Relaxed structures: TiSiO4

In TiSiO4, every Si atom was replaced by Sn or Hf. Each began in the structure of TiSiO4, and the atoms and the lattice relaxed within its symmetry.

TiSnO4 (F-43m), relaxed in PBEsol (VASP):
{"group": "F-43m", "cell": {"a": 8.607}, "sites": [["O", "16e", 0.1295, 0.1295, 0.3705], ["Sn", "4b", 0, 0, 0.5], ["Ti", "4c", 0.25, 0.25, 0.25]]}

TiHfO4 (F-43m), relaxed in PBEsol (VASP):
{"group": "F-43m", "cell": {"a": 8.638}, "sites": [["Hf", "4b", 0, 0, 0.5], ["O", "16e", 0.1292, 0.1292, 0.3708], ["Ti", "4c", 0.25, 0.25, 0.25]]}
